Relaxed structures: C6H16O14

Hydrostatic pressure was applied to C6H16O14. The atoms and the lattice relaxed at each pressure.

C6H16O14 (P-1), at 4 GPa, relaxed in HSE06+D3 (VASP):
{"group": "P-1", "cell": {"a": 5.945, "b": 6.565, "c": 7.009, "alpha": 99.83, "beta": 100.98, "gamma": 114.04}, "sites": [["C", "2i", 0.1242, 0.591, 0.3418], ["C", "2i", 0.1688, 0.5444, 0.7023], ["C", "2i", 0.2507, 0.7124, 0.5698], ["H", "2i", 0.1661, 0.2624, 0.5501], ["H", "2i", 0.1745, 0.1987, 0.0677], ["H", "2i", 0.1875, 0.7048, 0.1052], ["H", "2i", 0.191, 0.9307, 0.7579], ["H", "2i", 0.2272, 0.2459, 0.866], ["H", "2i", 0.3934, 0.0323, 0.3495], ["H", "2i", 0.4025, 0.5114, 0.3219], ["H", "2i", 0.4661, 0.7444, 0.9434], ["O", "2i", 0.1752, 0.8852, 0.6136], ["O", "2i", 0.1807, 0.7647, 0.2421], ["O", "2i", 0.2136, 0.4365, 0.2763], ["O", "2i", 0.2442, 0.1562, 0.9615], ["O", "2i", 0.2713, 0.3854, 0.6763], ["O", "2i", 0.2718, 0.6741, 0.9017], ["O", "2i", 0.4861, 0.2033, 0.3907]]}

C6H16O14 (P-1), at 4 GPa, relaxed in rVV10 (our DFT code):
{"group": "P-1", "cell": {"a": 6.006, "b": 6.558, "c": 7.069, "alpha": 98.99, "beta": 101.89, "gamma": 113.43}, "sites": [["C", "2i", 0.1197, 0.5903, 0.3401], ["C", "2i", 0.1721, 0.5441, 0.7028], ["C", "2i", 0.25, 0.7123, 0.5676], ["H", "2i", 0.1653, 0.1829, 0.0699], ["H", "2i", 0.1754, 0.262, 0.5517], ["H", "2i", 0.1857, 0.7039, 0.103], ["H", "2i", 0.1882, 0.927, 0.7555], ["H", "2i", 0.2157, 0.2377, 0.87], ["H", "2i", 0.3971, 0.0323, 0.3498], ["H", "2i", 0.3973, 0.5089, 0.3181], ["H", "2i", 0.471, 0.7473, 0.9416], ["O", "2i", 0.1728, 0.7656, 0.2368], ["O", "2i", 0.1753, 0.8886, 0.611], ["O", "2i", 0.208, 0.4328, 0.2749], ["O", "2i", 0.237, 0.1445, 0.9642], ["O", "2i", 0.2766, 0.6736, 0.9024], ["O", "2i", 0.2777, 0.383, 0.6795], ["O", "2i", 0.4862, 0.2041, 0.3947]]}

C6H16O14 (P-1), at 4 GPa, relaxed in r2SCAN+D3(BJ) (our DFT code):
{"group": "P-1", "cell": {"a": 5.981, "b": 6.471, "c": 6.986, "alpha": 98.2, "beta": 102.1, "gamma": 113.35}, "sites": [["C", "2i", 0.1188, 0.5928, 0.3398], ["C", "2i", 0.1713, 0.5406, 0.7025], ["C", "2i", 0.2487, 0.7116, 0.567], ["H", "2i", 0.17, 0.1789, 0.0738], ["H", "2i", 0.1774, 0.2621, 0.5519], ["H", "2i", 0.1825, 0.7081, 0.1026], ["H", "2i", 0.191, 0.924, 0.756], ["H", "2i", 0.2173, 0.2345, 0.8731], ["H", "2i", 0.3931, 0.5097, 0.319], ["H", "2i", 0.4005, 0.0362, 0.3515], ["H", "2i", 0.4665, 0.7432, 0.9395], ["O", "2i", 0.1721, 0.7695, 0.2365], ["O", "2i", 0.1769, 0.8887, 0.6118], ["O", "2i", 0.206, 0.4352, 0.2751], ["O", "2i", 0.2417, 0.1425, 0.9687], ["O", "2i", 0.274, 0.6673, 0.9015], ["O", "2i", 0.2765, 0.3807, 0.6793], ["O", "2i", 0.49, 0.2071, 0.3972]]}

C6H16O14 (P-1), at 8 GPa, relaxed in HSE06+D3 (VASP):
{"group": "P-1", "cell": {"a": 5.862, "b": 6.324, "c": 6.864, "alpha": 98.31, "beta": 102.0, "gamma": 113.17}, "sites": [["C", "2i", 0.1188, 0.5926, 0.3365], ["C", "2i", 0.1738, 0.5428, 0.7043], ["C", "2i", 0.2495, 0.7144, 0.5658], ["H", "2i", 0.168, 0.1854, 0.0746], ["H", "2i", 0.1791, 0.2559, 0.5528], ["H", "2i", 0.1836, 0.9288, 0.7566], ["H", "2i", 0.1874, 0.712, 0.0953], ["H", "2i", 0.2224, 0.2374, 0.8699], ["H", "2i", 0.3896, 0.0282, 0.3442], ["H", "2i", 0.3999, 0.5089, 0.3144], ["H", "2i", 0.4777, 0.7533, 0.9445], ["O", "2i", 0.1702, 0.7708, 0.2311], ["O", "2i", 0.1713, 0.8916, 0.6103], ["O", "2i", 0.209, 0.433, 0.2714], ["O", "2i", 0.2396, 0.142, 0.9682], ["O", "2i", 0.2801, 0.3796, 0.6811], ["O", "2i", 0.2802, 0.6746, 0.9048], ["O", "2i", 0.4867, 0.2024, 0.3994]]}

C6H16O14 (P-1), at 8 GPa, relaxed in rVV10 (our DFT code):
{"group": "P-1", "cell": {"a": 5.925, "b": 6.31, "c": 6.905, "alpha": 97.17, "beta": 102.67, "gamma": 112.35}, "sites": [["C", "2i", 0.1152, 0.5943, 0.3352], ["C", "2i", 0.1751, 0.5393, 0.7044], ["C", "2i", 0.2472, 0.7134, 0.564], ["H", "2i", 0.1658, 0.1701, 0.0803], ["H", "2i", 0.1805, 0.9243, 0.7555], ["H", "2i", 0.1823, 0.7152, 0.0928], ["H", "2i", 0.1883, 0.2538, 0.5537], ["H", "2i", 0.2162, 0.2292, 0.8759], ["H", "2i", 0.3953, 0.5085, 0.3105], ["H", "2i", 0.3974, 0.0305, 0.3449], ["H", "2i", 0.4761, 0.7522, 0.9411], ["O", "2i", 0.1642, 0.7764, 0.2272], ["O", "2i", 0.1688, 0.8937, 0.6085], ["O", "2i", 0.2051, 0.4321, 0.2697], ["O", "2i", 0.2391, 0.1308, 0.9739], ["O", "2i", 0.2805, 0.6669, 0.9056], ["O", "2i", 0.2853, 0.3745, 0.6832], ["O", "2i", 0.4893, 0.204, 0.4036]]}

C6H16O14 (P-1), at 8 GPa, relaxed in r2SCAN+D3(BJ) (our DFT code):
{"group": "P-1", "cell": {"a": 5.889, "b": 6.243, "c": 6.829, "alpha": 96.64, "beta": 102.8, "gamma": 112.32}, "sites": [["C", "2i", 0.1148, 0.5961, 0.335], ["C", "2i", 0.1747, 0.5369, 0.7043], ["C", "2i", 0.2465, 0.713, 0.5638], ["H", "2i", 0.1692, 0.1667, 0.0828], ["H", "2i", 0.1798, 0.718, 0.0923], ["H", "2i", 0.1824, 0.922, 0.7558], ["H", "2i", 0.1896, 0.2546, 0.5539], ["H", "2i", 0.2175, 0.2269, 0.878], ["H", "2i", 0.3923, 0.5089, 0.311], ["H", "2i", 0.3997, 0.0333, 0.3462], ["H", "2i", 0.4725, 0.749, 0.9399], ["O", "2i", 0.1641, 0.7789, 0.2271], ["O", "2i", 0.1701, 0.8933, 0.6092], ["O", "2i", 0.2036, 0.434, 0.27], ["O", "2i", 0.2425, 0.1294, 0.9767], ["O", "2i", 0.2786, 0.6623, 0.9054], ["O", "2i", 0.2845, 0.3734, 0.6831], ["O", "2i", 0.4917, 0.2057, 0.4048]]}
